Relaxed structures from a DFT study of Se on O's site in Al2O3 (R-3c)

They can include metastable forms and reference structures, such as a clean host or a free molecule. Learned potentials proposed many of the starting structures, and made any amorphous part.

A periodic cell (Al32O47Se, charge +5, net moment 1 μB), relaxed in HSE06:
80
Lattice="-4.7595 -8.2436 0 -9.5189 0 0 -4.7595 -2.7479 -8.6638" pbc="T T T"
Al -9.51 -5.473 -8.661
Al -14.246 -8.214 -8.428
Al -9.476 -8.17 -8.394
Al -11.864 -4.158 -8.398
Al -7.189 -4.086 -8.403
Al -4.745 -2.717 -8.313
O -13.356 -9.607 -7.599
O -8.559 -9.586 -7.626
O -15.914 -8.273 -7.644
O -11.144 -8.323 -7.636
O -13.522 -6.724 -7.602
O -6.217 -5.456 -7.649
O -13.531 -4.206 -7.627
O -11.191 -2.623 -7.58
O -6.409 -2.604 -7.647
O -8.778 -6.729 -7.535
O -10.961 -5.477 -7.536
O -8.786 -4.213 -7.537
Al -11.876 -6.872 -6.746
Al -7.114 -6.785 -6.749
Al -9.526 -2.729 -6.736
Al -16.556 -9.44 -6.431
Al -11.938 -9.617 -6.343
Al -14.242 -5.508 -6.348
Al -9.509 -5.483 -6.138
O -15.038 -9.72 -5.463
O -12.605 -8.112 -5.457
O -15.199 -6.832 -5.467
O -5.576 -4.044 -5.488
O -10.294 -9.622 -5.428
O -7.874 -8.177 -5.425
O -10.447 -6.859 -5.378
O -7.845 -5.596 -5.386
O -12.638 -5.522 -5.413
O -10.265 -3.989 -5.383
O -8.05 -2.727 -5.42
Se -4.544 -2.732 -5.239
Al -14.276 -8.221 -4.71
Al -9.485 -8.164 -4.508
Al -7.189 -4.096 -4.509
Al -11.759 -4.288 -4.415
Al -11.884 -6.928 -4.093
Al -7.109 -6.833 -4.101
Al -9.522 -2.724 -4.112
O -6.197 -8.225 -3.306
O -13.537 -6.978 -3.301
O -11.194 -2.845 -3.273
O -8.787 -1.246 -3.305
O -10.969 -8.252 -3.203
O -8.759 -6.975 -3.243
O -11.152 -5.441 -3.192
O -6.383 -5.373 -3.214
O -8.596 -4.095 -3.246
O -3.801 -4.131 -3.208
O -6.397 -2.85 -3.206
O -4.005 -1.256 -3.219
Al -4.743 -2.743 -2.475
Al -9.482 -5.49 -2.408
Al -4.722 -5.545 -2.436
Al -7.189 -1.373 -2.44
Al -2.333 -1.304 -2.441
Al -14.266 -8.234 -2.166
Al -9.491 -8.178 -1.902
Al -11.85 -4.149 -1.864
Al -7.175 -4.118 -1.91
O -5.423 -4.105 -1.16
O -3.213 -2.639 -1.16
O -7.844 -8.362 -1.096
O -10.22 -6.744 -1.074
O -12.836 -5.48 -1.086
O -8.052 -5.479 -1.091
O -10.218 -4.216 -1.105
O -7.84 -2.6 -1.089
O -5.591 -1.452 -1.149
O -12.722 -8.328 -1.022
O -5.422 -6.85 -1.019
O -10.363 -1.271 -1.04
Al -11.851 -6.817 -0.311
Al -7.175 -6.841 -0.272
Al -9.491 -2.775 -0.28

A periodic cell (Al32O47Se, charge +4), relaxed in HSE06:
80
Lattice="-4.7595 -8.2436 0 -9.5189 0 0 -4.7595 -2.7479 -8.6638" pbc="T T T"
Al -14.252 -8.219 -8.419
Al -9.475 -8.164 -8.397
Al -11.862 -4.166 -8.407
Al -7.193 -4.086 -8.398
Al -4.741 -2.72 -8.266
O -11.15 -8.312 -7.651
O -6.227 -5.47 -7.661
O -13.35 -9.6 -7.587
O -8.558 -9.574 -7.643
O -15.915 -8.299 -7.62
O -13.533 -6.73 -7.594
O -8.774 -6.72 -7.553
O -10.958 -5.487 -7.554
O -13.532 -4.229 -7.648
O -8.797 -4.211 -7.552
O -11.193 -2.632 -7.584
O -6.411 -2.604 -7.643
Al -11.882 -6.87 -6.746
Al -7.112 -6.803 -6.747
Al -9.525 -2.721 -6.738
Al -16.609 -9.488 -6.405
Al -11.9 -9.62 -6.322
Al -14.25 -5.482 -6.338
Al -9.506 -5.482 -6.167
O -15.048 -9.725 -5.459
O -10.257 -9.571 -5.478
O -12.605 -8.116 -5.454
O -15.195 -6.831 -5.463
O -5.574 -4.051 -5.517
O -7.87 -8.16 -5.421
O -10.447 -6.85 -5.389
O -7.845 -5.593 -5.399
O -12.633 -5.537 -5.416
O -10.262 -3.992 -5.393
O -8.049 -2.726 -5.423
Se -4.514 -2.728 -5.128
Al -14.279 -8.225 -4.708
Al -9.494 -8.164 -4.517
Al -7.163 -4.094 -4.528
Al -11.763 -4.285 -4.428
Al -11.885 -6.923 -4.096
Al -7.114 -6.831 -4.103
Al -9.52 -2.73 -4.114
O -6.197 -8.22 -3.297
O -13.536 -6.984 -3.293
O -8.6 -4.102 -3.255
O -11.198 -2.839 -3.279
O -8.793 -1.248 -3.299
O -10.979 -8.244 -3.202
O -8.763 -6.953 -3.249
O -11.136 -5.443 -3.204
O -6.38 -5.377 -3.215
O -3.753 -4.198 -3.163
O -6.451 -2.856 -3.183
O -3.989 -1.17 -3.16
Al -4.731 -2.746 -2.652
Al -4.724 -5.558 -2.414
Al -9.481 -5.486 -2.41
Al -7.192 -1.365 -2.424
Al -2.327 -1.297 -2.415
Al -14.267 -8.236 -2.153
Al -9.485 -8.177 -1.899
Al -11.858 -4.159 -1.865
Al -7.177 -4.115 -1.915
O -5.422 -4.12 -1.173
O -3.204 -2.629 -1.173
O -7.841 -8.345 -1.07
O -10.219 -6.744 -1.068
O -12.826 -5.491 -1.068
O -8.056 -5.476 -1.089
O -10.225 -4.221 -1.103
O -7.854 -2.609 -1.085
O -5.616 -1.437 -1.149
O -12.726 -8.331 -1.019
O -5.424 -6.85 -1.018
O -10.369 -1.274 -1.04
Al -11.848 -6.822 -0.292
Al -7.174 -6.831 -0.258
Al -9.497 -2.779 -0.271
Al -4.752 -2.724 -0.058

A periodic cell (Al32O47Se, charge +3, net moment 1 μB), relaxed in HSE06:
80
Lattice="-4.7595 -8.2436 0 -9.5189 0 0 -4.7595 -2.7479 -8.6638" pbc="T T T"
Al -9.607 -8.23 -8.456
Al -11.956 -4.237 -8.483
Al -7.21 -4.133 -8.498
Al -14.289 -8.238 -8.431
O -8.742 -9.721 -7.738
O -13.404 -9.617 -7.573
O -11.208 -8.376 -7.576
O -15.976 -8.287 -7.586
O -13.573 -6.77 -7.558
O -8.874 -6.747 -7.617
O -11.015 -5.513 -7.572
O -6.237 -5.453 -7.597
O -13.594 -4.264 -7.607
O -8.826 -4.251 -7.597
O -6.551 -2.65 -7.64
O -11.24 -2.785 -7.463
Al -4.983 -2.812 -6.906
Al -7.284 -6.668 -6.842
Al -11.908 -6.888 -6.728
Al -9.393 -2.786 -6.69
Al -11.908 -9.599 -6.257
Al -14.257 -5.538 -6.263
Al -9.573 -5.5 -6.261
Se -12.292 -2.474 -6.04
Al -15.999 -8.71 -5.875
O -10.19 -9.803 -5.459
O -7.87 -5.555 -5.45
O -12.553 -8.134 -5.366
O -7.943 -7.937 -5.406
O -15.196 -7.02 -5.442
O -10.436 -6.87 -5.393
O -12.62 -5.627 -5.39
O -10.219 -4.009 -5.38
O -5.434 -4.016 -5.425
O -7.995 -2.772 -5.407
O -14.708 -9.691 -5.344
Al -9.527 -8.275 -4.577
Al -7.139 -4.141 -4.58
Al -14.081 -8.223 -4.396
Al -11.791 -4.305 -4.426
Al -11.833 -6.918 -4.064
Al -7.199 -6.832 -4.035
Al -9.46 -2.755 -4.024
Al -4.893 -2.795 -4.005
O -3.976 -1.349 -3.401
O -6.221 -8.269 -3.316
O -6.399 -5.386 -3.286
O -3.822 -4.119 -3.298
O -11.161 -2.889 -3.277
O -10.942 -8.297 -3.238
O -13.498 -6.983 -3.2
O -8.822 -6.999 -3.201
O -11.165 -5.445 -3.182
O -8.598 -4.156 -3.238
O -6.466 -2.878 -3.224
O -8.767 -1.269 -3.165
Al -2.392 -1.387 -2.451
Al -9.519 -5.506 -2.373
Al -4.768 -5.504 -2.414
Al -7.135 -1.382 -2.376
Al -9.565 -8.216 -1.888
Al -11.922 -4.121 -1.867
Al -7.173 -4.143 -1.921
Al -14.285 -8.261 -1.847
O -12.616 -8.381 -1.05
O -7.91 -8.381 -1.134
O -5.547 -6.766 -1.119
O -12.868 -5.479 -1.076
O -8.097 -5.51 -1.081
O -10.272 -4.245 -1.075
O -5.523 -4.243 -1.109
O -7.901 -2.671 -1.08
O -3.148 -2.643 -1.104
O -10.481 -1.385 -1.096
O -5.699 -1.386 -1.081
O -10.305 -6.783 -1.001
Al -7.197 -6.887 -0.271
Al -9.561 -2.766 -0.257
Al -4.802 -2.761 -0.257
Al -11.985 -6.842 -0.233

A periodic cell (Al32O47Se, charge +2), relaxed in HSE06:
80
Lattice="-4.7595 -8.2436 0 -9.5189 0 0 -4.7595 -2.7479 -8.6638" pbc="T T T"
Al -9.614 -8.211 -8.481
Al -11.957 -4.22 -8.464
Al -7.191 -4.122 -8.482
Al -14.295 -8.246 -8.418
O -8.775 -9.617 -7.821
O -13.406 -9.633 -7.572
O -11.225 -8.362 -7.595
O -15.975 -8.302 -7.571
O -13.577 -6.769 -7.557
O -8.854 -6.734 -7.619
O -11.008 -5.511 -7.569
O -6.239 -5.46 -7.599
O -13.606 -4.262 -7.625
O -8.813 -4.244 -7.598
O -6.514 -2.636 -7.64
O -11.265 -2.805 -7.4
Al -4.892 -2.696 -6.938
Al -7.252 -6.698 -6.825
Al -11.913 -6.885 -6.729
Al -9.415 -2.8 -6.674
Al -11.908 -9.607 -6.266
Al -14.264 -5.511 -6.264
Al -9.547 -5.516 -6.258
Al -16.089 -8.827 -5.887
Se -12.338 -2.625 -5.914
O -10.226 -9.776 -5.453
O -12.562 -8.141 -5.375
O -7.958 -7.943 -5.404
O -15.213 -7.018 -5.447
O -10.435 -6.88 -5.397
O -12.617 -5.647 -5.39
O -7.854 -5.568 -5.448
O -5.447 -4.011 -5.417
O -7.989 -2.769 -5.405
O -14.716 -9.699 -5.35
O -10.133 -4.056 -5.346
Al -9.537 -8.283 -4.576
Al -7.133 -4.142 -4.588
Al -14.11 -8.22 -4.431
Al -11.749 -4.305 -4.442
Al -11.845 -6.921 -4.074
Al -7.187 -6.838 -4.049
Al -9.448 -2.761 -4.021
Al -4.9 -2.803 -4.027
O -3.976 -1.36 -3.407
O -6.23 -8.282 -3.325
O -6.399 -5.38 -3.292
O -3.815 -4.114 -3.304
O -10.945 -8.291 -3.23
O -13.508 -6.988 -3.218
O -8.817 -7 -3.197
O -11.155 -5.455 -3.189
O -8.584 -4.156 -3.222
O -11.122 -2.903 -3.227
O -6.463 -2.87 -3.219
O -8.766 -1.262 -3.175
Al -9.519 -5.506 -2.367
Al -4.761 -5.496 -2.431
Al -7.14 -1.377 -2.37
Al -2.39 -1.395 -2.445
Al -14.289 -8.248 -1.86
Al -9.571 -8.205 -1.876
Al -11.913 -4.108 -1.883
Al -7.171 -4.141 -1.921
O -5.58 -6.748 -1.18
O -12.62 -8.377 -1.054
O -7.911 -8.378 -1.13
O -12.863 -5.455 -1.118
O -8.103 -5.51 -1.077
O -10.27 -4.25 -1.063
O -5.522 -4.224 -1.112
O -7.895 -2.666 -1.077
O -3.141 -2.632 -1.103
O -10.477 -1.376 -1.095
O -5.699 -1.376 -1.071
O -10.321 -6.783 -0.986
Al -7.189 -6.883 -0.275
Al -9.557 -2.761 -0.252
Al -4.79 -2.747 -0.25
Al -12.033 -6.823 -0.211

A periodic cell (Al32O47Se, charge +1, net moment 1 μB), relaxed in HSE06:
80
Lattice="-4.7595 -8.2436 0 -9.5189 0 0 -4.7595 -2.7479 -8.6638" pbc="T T T"
Al -14.245 -8.201 -8.434
Al -9.532 -8.206 -8.427
Al -11.897 -4.095 -8.406
Al -7.168 -4.109 -8.448
O -15.904 -8.206 -7.653
O -13.362 -9.587 -7.585
O -8.594 -9.558 -7.635
O -11.179 -8.338 -7.581
O -13.543 -6.712 -7.564
O -8.794 -6.719 -7.587
O -10.985 -5.462 -7.55
O -6.203 -5.43 -7.58
O -8.794 -4.22 -7.585
O -11.122 -2.569 -7.623
O -6.485 -2.611 -7.618
O -13.548 -4.162 -7.528
Al -4.906 -2.647 -6.846
Al -11.894 -6.859 -6.726
Al -7.141 -6.74 -6.746
Al -9.488 -2.744 -6.74
Al -16.438 -9.304 -6.413
Al -11.95 -9.586 -6.252
Al -9.512 -5.509 -6.264
Al -14.263 -5.46 -6.217
O -14.914 -9.671 -5.455
O -7.849 -8.066 -5.451
O -10.305 -9.72 -5.437
O -12.631 -8.132 -5.396
O -10.434 -6.881 -5.404
O -15.194 -6.849 -5.411
O -12.607 -5.665 -5.363
O -7.871 -5.6 -5.419
O -10.157 -4.061 -5.36
O -5.547 -4.012 -5.378
Se -12.605 -2.742 -5.408
O -8.058 -2.743 -5.407
Al -9.504 -8.27 -4.599
Al -14.271 -8.22 -4.551
Al -7.19 -4.144 -4.563
Al -11.679 -4.424 -4.401
Al -11.902 -6.988 -4.069
Al -7.135 -6.871 -4.089
Al -9.488 -2.741 -4.074
Al -4.907 -2.84 -3.969
O -6.225 -8.267 -3.265
O -8.783 -7.015 -3.251
O -4.029 -1.324 -3.288
O -10.962 -8.298 -3.235
O -13.553 -7.008 -3.228
O -11.146 -5.521 -3.16
O -6.421 -5.389 -3.234
O -3.835 -4.17 -3.181
O -8.602 -4.142 -3.23
O -11.119 -2.918 -3.189
O -6.484 -2.872 -3.197
O -8.795 -1.263 -3.23
Al -9.485 -5.528 -2.38
Al -4.774 -5.523 -2.388
Al -7.167 -1.376 -2.367
Al -2.376 -1.393 -2.408
Al -14.297 -8.25 -1.921
Al -9.529 -8.246 -1.921
Al -7.155 -4.118 -1.898
Al -11.914 -4.115 -1.845
O -12.637 -8.36 -1.081
O -7.879 -8.361 -1.106
O -10.236 -6.758 -1.074
O -5.505 -6.76 -1.088
O -12.833 -5.491 -1.075
O -8.064 -5.491 -1.075
O -10.235 -4.227 -1.076
O -5.504 -4.223 -1.064
O -3.118 -2.624 -1.07
O -10.449 -1.362 -1.072
O -5.688 -1.375 -1.08
O -7.881 -2.623 -1.045
Al -11.914 -6.867 -0.305
Al -7.154 -6.864 -0.254
Al -9.53 -2.736 -0.23
Al -4.777 -2.732 -0.23

A periodic cell (Al32O47Se), relaxed in HSE06:
80
Lattice="-4.7595 -8.2436 0 -9.5189 0 0 -4.7595 -2.7479 -8.6638" pbc="T T T"
Al -7.164 -4.114 -8.455
Al -14.252 -8.216 -8.438
Al -9.531 -8.211 -8.437
Al -11.908 -4.099 -8.407
O -8.601 -9.56 -7.669
O -11.106 -2.57 -7.665
O -13.353 -9.596 -7.59
O -11.178 -8.343 -7.593
O -15.908 -8.23 -7.643
O -13.546 -6.741 -7.572
O -8.801 -6.724 -7.592
O -10.991 -5.469 -7.553
O -6.224 -5.456 -7.597
O -13.594 -4.234 -7.635
O -8.797 -4.225 -7.59
O -6.465 -2.619 -7.62
Al -4.855 -2.694 -6.869
Al -11.901 -6.873 -6.732
Al -7.147 -6.761 -6.749
Al -9.5 -2.746 -6.749
Al -16.466 -9.34 -6.393
Al -11.93 -9.604 -6.254
Al -9.513 -5.511 -6.263
Al -14.266 -5.463 -6.239
O -14.912 -9.681 -5.46
O -7.857 -8.048 -5.456
O -10.31 -9.707 -5.432
O -12.63 -8.146 -5.406
O -15.195 -6.855 -5.419
O -10.436 -6.884 -5.412
O -12.617 -5.693 -5.376
O -7.87 -5.594 -5.425
O -10.154 -4.059 -5.37
O -5.553 -4.035 -5.397
Se -12.677 -2.746 -5.418
O -8.058 -2.748 -5.416
Al -9.506 -8.274 -4.593
Al -14.271 -8.227 -4.567
Al -7.172 -4.135 -4.576
Al -11.711 -4.398 -4.438
Al -11.905 -6.978 -4.082
Al -7.141 -6.865 -4.099
Al -9.5 -2.749 -4.082
Al -4.857 -2.8 -3.966
O -6.232 -8.268 -3.278
O -8.785 -6.996 -3.259
O -10.983 -8.282 -3.233
O -13.559 -7.012 -3.239
O -11.15 -5.505 -3.188
O -6.419 -5.393 -3.238
O -3.84 -4.179 -3.165
O -8.595 -4.141 -3.24
O -11.104 -2.925 -3.166
O -6.465 -2.874 -3.212
O -8.797 -1.268 -3.241
O -4.076 -1.257 -3.197
Al -9.492 -5.523 -2.393
Al -4.771 -5.526 -2.395
Al -7.165 -1.382 -2.376
Al -2.389 -1.397 -2.426
Al -14.301 -8.258 -1.933
Al -9.528 -8.25 -1.92
Al -11.913 -4.117 -1.866
Al -7.151 -4.124 -1.914
O -12.644 -8.363 -1.094
O -7.877 -8.352 -1.091
O -10.238 -6.752 -1.09
O -5.507 -6.763 -1.103
O -12.828 -5.496 -1.084
O -8.063 -5.495 -1.084
O -10.236 -4.239 -1.078
O -5.507 -4.229 -1.065
O -7.88 -2.641 -1.077
O -3.127 -2.628 -1.073
O -10.463 -1.367 -1.093
O -5.703 -1.378 -1.074
Al -11.912 -6.873 -0.3
Al -7.151 -6.865 -0.255
Al -9.529 -2.739 -0.247
Al -4.783 -2.733 -0.235

A periodic cell (Al32O47Se, charge +5, net moment 1 μB), relaxed in DD-RSH-CAM:
80
Lattice="-4.7595 -8.2436 0 -9.5189 0 0 -4.7595 -2.7479 -8.6638" pbc="T T T"
Al -9.511 -5.469 -8.66
Al -14.244 -8.214 -8.431
Al -9.471 -8.17 -8.393
Al -11.867 -4.16 -8.398
Al -7.188 -4.079 -8.404
Al -4.744 -2.715 -8.327
O -6.406 -2.599 -7.659
O -13.348 -9.604 -7.597
O -8.554 -9.586 -7.643
O -15.91 -8.271 -7.644
O -11.142 -8.324 -7.632
O -13.521 -6.723 -7.603
O -6.218 -5.454 -7.648
O -13.537 -4.209 -7.644
O -11.191 -2.621 -7.578
O -8.78 -6.722 -7.538
O -10.958 -5.476 -7.536
O -8.787 -4.213 -7.539
Al -11.874 -6.871 -6.746
Al -7.115 -6.779 -6.75
Al -9.526 -2.729 -6.738
Al -16.545 -9.426 -6.442
Al -14.241 -5.517 -6.355
Al -11.945 -9.614 -6.344
Al -9.51 -5.484 -6.133
O -15.033 -9.719 -5.469
O -12.606 -8.107 -5.46
O -15.203 -6.835 -5.469
O -5.583 -4.051 -5.483
O -10.307 -9.626 -5.416
O -7.876 -8.181 -5.426
O -10.449 -6.859 -5.375
O -7.847 -5.601 -5.384
O -12.639 -5.518 -5.412
O -10.262 -3.991 -5.376
O -8.055 -2.728 -5.42
Se -4.569 -2.735 -5.273
Al -14.275 -8.221 -4.713
Al -9.484 -8.159 -4.499
Al -7.197 -4.1 -4.505
Al -11.754 -4.296 -4.404
Al -11.884 -6.932 -4.092
Al -7.109 -6.834 -4.1
Al -9.523 -2.725 -4.109
O -6.195 -8.226 -3.307
O -13.538 -6.982 -3.299
O -11.193 -2.845 -3.273
O -8.788 -1.246 -3.303
O -10.972 -8.253 -3.202
O -8.759 -6.977 -3.242
O -11.149 -5.441 -3.192
O -6.383 -5.375 -3.215
O -8.589 -4.098 -3.246
O -3.795 -4.129 -3.189
O -6.396 -2.856 -3.192
O -4.011 -1.251 -3.199
Al -4.742 -2.744 -2.468
Al -9.481 -5.491 -2.405
Al -4.716 -5.542 -2.439
Al -7.188 -1.379 -2.439
Al -2.337 -1.3 -2.442
Al -14.268 -8.237 -2.171
Al -9.489 -8.181 -1.901
Al -11.853 -4.149 -1.861
Al -7.17 -4.117 -1.908
O -5.418 -4.106 -1.158
O -3.215 -2.637 -1.162
O -7.843 -8.36 -1.094
O -10.22 -6.743 -1.076
O -12.835 -5.481 -1.085
O -8.052 -5.479 -1.091
O -10.22 -4.218 -1.103
O -7.841 -2.6 -1.09
O -5.591 -1.452 -1.147
O -12.724 -8.329 -1.02
O -5.416 -6.851 -1.02
O -10.362 -1.27 -1.04
Al -11.852 -6.817 -0.314
Al -7.17 -6.841 -0.274
Al -9.491 -2.774 -0.282

A periodic cell (Al32O47Se, charge +4), relaxed in DD-RSH-CAM:
80
Lattice="-4.7595 -8.2436 0 -9.5189 0 0 -4.7595 -2.7479 -8.6638" pbc="T T T"
Al -14.25 -8.218 -8.421
Al -9.471 -8.163 -8.4
Al -11.865 -4.166 -8.407
Al -7.193 -4.081 -8.4
Al -4.738 -2.716 -8.271
O -8.549 -9.572 -7.661
O -11.147 -8.312 -7.65
O -6.226 -5.463 -7.658
O -13.538 -4.229 -7.666
O -6.407 -2.597 -7.658
O -13.346 -9.599 -7.59
O -15.913 -8.295 -7.626
O -13.536 -6.725 -7.593
O -8.776 -6.716 -7.557
O -10.956 -5.485 -7.556
O -8.797 -4.213 -7.554
O -11.191 -2.626 -7.587
Al -11.881 -6.869 -6.746
Al -7.112 -6.795 -6.748
Al -9.524 -2.722 -6.738
Al -16.596 -9.47 -6.42
Al -11.906 -9.616 -6.329
Al -14.249 -5.479 -6.34
Al -9.507 -5.484 -6.168
O -15.039 -9.722 -5.467
O -10.268 -9.581 -5.468
O -12.608 -8.11 -5.457
O -15.198 -6.831 -5.466
O -5.582 -4.049 -5.507
O -7.869 -8.158 -5.427
O -10.449 -6.85 -5.386
O -7.849 -5.599 -5.396
O -12.629 -5.537 -5.411
O -10.256 -3.996 -5.386
O -8.049 -2.726 -5.422
Se -4.539 -2.73 -5.14
Al -14.28 -8.222 -4.708
Al -9.493 -8.165 -4.515
Al -7.173 -4.101 -4.52
Al -11.752 -4.297 -4.415
Al -11.885 -6.929 -4.094
Al -7.114 -6.832 -4.103
Al -9.519 -2.729 -4.113
O -6.195 -8.221 -3.296
O -13.537 -6.988 -3.289
O -8.598 -4.104 -3.251
O -11.193 -2.844 -3.276
O -8.793 -1.246 -3.297
O -10.979 -8.249 -3.203
O -8.767 -6.958 -3.249
O -11.134 -5.445 -3.2
O -6.38 -5.379 -3.212
O -6.454 -2.864 -3.164
O -3.745 -4.197 -3.146
O -3.995 -1.171 -3.144
Al -4.73 -2.75 -2.656
Al -4.719 -5.556 -2.413
Al -9.48 -5.489 -2.408
Al -7.193 -1.37 -2.421
Al -2.33 -1.296 -2.415
Al -14.268 -8.237 -2.155
Al -9.485 -8.18 -1.899
Al -11.859 -4.159 -1.86
Al -7.176 -4.115 -1.911
O -5.419 -4.119 -1.173
O -3.207 -2.627 -1.175
O -7.84 -8.343 -1.069
O -10.217 -6.745 -1.069
O -12.823 -5.491 -1.067
O -8.057 -5.476 -1.089
O -10.224 -4.222 -1.101
O -7.855 -2.609 -1.083
O -5.619 -1.441 -1.149
O -12.728 -8.333 -1.018
O -5.419 -6.851 -1.017
O -10.371 -1.269 -1.039
Al -11.847 -6.822 -0.299
Al -7.171 -6.83 -0.261
Al -9.498 -2.777 -0.273
Al -4.753 -2.723 -0.057

A periodic cell (Al32O47Se, charge +3, net moment 1 μB), relaxed in DD-RSH-CAM:
80
Lattice="-4.7595 -8.2436 0 -9.5189 0 0 -4.7595 -2.7479 -8.6638" pbc="T T T"
Al -9.613 -8.223 -8.461
Al -11.961 -4.244 -8.485
Al -7.212 -4.133 -8.502
Al -14.289 -8.239 -8.429
O -8.745 -9.726 -7.755
O -13.4 -9.62 -7.569
O -11.209 -8.377 -7.574
O -15.973 -8.29 -7.583
O -13.573 -6.771 -7.556
O -8.873 -6.743 -7.615
O -11.013 -5.516 -7.574
O -6.243 -5.46 -7.602
O -13.602 -4.272 -7.614
O -8.825 -4.252 -7.596
O -6.549 -2.649 -7.646
O -11.244 -2.796 -7.466
Al -4.991 -2.821 -6.906
Al -7.287 -6.664 -6.838
Al -11.906 -6.886 -6.727
Al -9.381 -2.79 -6.681
Al -11.903 -9.597 -6.256
Al -14.255 -5.54 -6.267
Al -9.576 -5.496 -6.259
Se -12.299 -2.472 -6.069
Al -15.984 -8.693 -5.874
O -10.189 -9.804 -5.458
O -7.869 -5.556 -5.452
O -12.548 -8.131 -5.364
O -7.93 -7.934 -5.388
O -15.192 -7.024 -5.437
O -10.434 -6.872 -5.394
O -12.616 -5.626 -5.394
O -10.212 -4.007 -5.377
O -5.434 -4.015 -5.429
O -7.995 -2.77 -5.407
O -14.708 -9.687 -5.335
Al -9.523 -8.274 -4.573
Al -7.141 -4.142 -4.582
Al -14.074 -8.227 -4.393
Al -11.784 -4.305 -4.424
Al -11.829 -6.914 -4.069
Al -7.198 -6.834 -4.028
Al -9.462 -2.754 -4.021
Al -4.9 -2.795 -4.001
O -3.982 -1.348 -3.398
O -6.219 -8.27 -3.308
O -6.404 -5.385 -3.284
O -3.821 -4.116 -3.3
O -11.162 -2.89 -3.274
O -10.941 -8.291 -3.235
O -13.499 -6.986 -3.204
O -8.821 -6.998 -3.195
O -11.16 -5.443 -3.186
O -8.594 -4.151 -3.235
O -6.469 -2.88 -3.223
O -8.764 -1.266 -3.167
Al -2.395 -1.387 -2.45
Al -9.517 -5.502 -2.374
Al -4.769 -5.504 -2.419
Al -7.135 -1.38 -2.377
Al -9.568 -8.214 -1.885
Al -11.921 -4.12 -1.869
Al -7.174 -4.143 -1.919
Al -14.289 -8.264 -1.846
O -12.619 -8.384 -1.053
O -7.914 -8.382 -1.13
O -5.543 -6.762 -1.12
O -12.871 -5.478 -1.079
O -8.102 -5.51 -1.078
O -10.272 -4.248 -1.073
O -5.522 -4.244 -1.109
O -7.901 -2.669 -1.078
O -3.147 -2.645 -1.103
O -10.485 -1.387 -1.097
O -5.706 -1.389 -1.08
O -10.307 -6.779 -1.002
Al -7.197 -6.887 -0.271
Al -11.988 -6.84 -0.251
Al -9.566 -2.767 -0.255
Al -4.802 -2.76 -0.256

A periodic cell (Al32O47Se, charge +2), relaxed in DD-RSH-CAM:
80
Lattice="-4.7595 -8.2436 0 -9.5189 0 0 -4.7595 -2.7479 -8.6638" pbc="T T T"
Al -9.62 -8.208 -8.485
Al -11.961 -4.23 -8.469
Al -7.191 -4.122 -8.485
Al -14.298 -8.249 -8.417
O -8.781 -9.614 -7.843
O -13.401 -9.635 -7.569
O -11.227 -8.362 -7.595
O -15.975 -8.309 -7.564
O -13.58 -6.769 -7.556
O -8.855 -6.73 -7.617
O -11.007 -5.515 -7.569
O -6.243 -5.466 -7.601
O -13.611 -4.268 -7.632
O -8.812 -4.244 -7.597
O -6.512 -2.634 -7.646
O -11.264 -2.827 -7.402
Al -4.891 -2.688 -6.948
Al -7.256 -6.695 -6.822
Al -11.913 -6.886 -6.727
Al -9.4 -2.804 -6.667
Al -11.902 -9.606 -6.265
Al -14.262 -5.51 -6.267
Al -9.549 -5.515 -6.256
Al -16.078 -8.816 -5.88
Se -12.322 -2.608 -5.922
O -10.221 -9.776 -5.455
O -12.556 -8.14 -5.373
O -7.946 -7.943 -5.387
O -15.214 -7.028 -5.443
O -10.433 -6.883 -5.397
O -12.613 -5.65 -5.393
O -7.852 -5.57 -5.449
O -5.445 -4.013 -5.413
O -7.987 -2.769 -5.406
O -14.715 -9.697 -5.342
O -10.129 -4.053 -5.346
Al -9.532 -8.284 -4.572
Al -7.132 -4.145 -4.59
Al -14.102 -8.225 -4.428
Al -11.748 -4.306 -4.44
Al -11.84 -6.919 -4.078
Al -7.189 -6.839 -4.043
Al -9.448 -2.761 -4.018
Al -4.904 -2.804 -4.023
O -3.982 -1.359 -3.403
O -6.229 -8.284 -3.319
O -6.403 -5.38 -3.291
O -3.816 -4.113 -3.303
O -10.943 -8.287 -3.227
O -13.509 -6.992 -3.224
O -8.818 -6.999 -3.189
O -11.151 -5.452 -3.195
O -8.58 -4.152 -3.22
O -11.124 -2.903 -3.227
O -6.464 -2.872 -3.218
O -8.764 -1.262 -3.175
Al -9.518 -5.501 -2.367
Al -4.762 -5.498 -2.435
Al -7.139 -1.376 -2.37
Al -2.395 -1.394 -2.445
Al -14.293 -8.251 -1.861
Al -9.576 -8.201 -1.871
Al -11.914 -4.105 -1.887
Al -7.172 -4.14 -1.921
O -5.579 -6.747 -1.185
O -12.622 -8.38 -1.056
O -7.916 -8.379 -1.126
O -8.108 -5.509 -1.075
O -12.868 -5.448 -1.127
O -10.272 -4.251 -1.062
O -5.523 -4.227 -1.109
O -7.896 -2.666 -1.076
O -3.142 -2.632 -1.103
O -10.482 -1.376 -1.095
O -5.704 -1.378 -1.07
O -10.326 -6.779 -0.986
Al -7.189 -6.882 -0.277
Al -12.046 -6.813 -0.228
Al -9.561 -2.762 -0.25
Al -4.79 -2.746 -0.248
